Relaxed structures: CaTiO2Se

In CaTiO2Se, every Ti atom was replaced by V, Zr or Sn. Each began in the structure of CaTiO2Se, and the atoms and the lattice relaxed within its symmetry.

CaTiO2Se (Amm2), unstable to distortion according to a learned potential, relaxed in PBE (VASP):
{"group": "Amm2", "cell": {"a": 5.14, "b": 5.671, "c": 5.71}, "sites": [["Ca", "2a", 0, 0, 0.9692], ["O", "4e", 0.5, 0.2397, 0.7496], ["Se", "2a", 0, 0, 0.4656], ["Ti", "2b", 0.5, 0, 0.5458]]}

CaZrO2Se (Amm2), held on the lattice of CaTiO2Se, relaxed in PBE (VASP):
{"group": "Amm2", "cell": {"a": 5.14, "b": 5.671, "c": 5.71}, "sites": [["Ca", "2a", 0, 0, 0.9486], ["O", "4e", 0.5, 0.2285, 0.7848], ["Se", "2a", 0, 0, 0.4512], ["Zr", "2b", 0.5, 0, 0.5105]]}
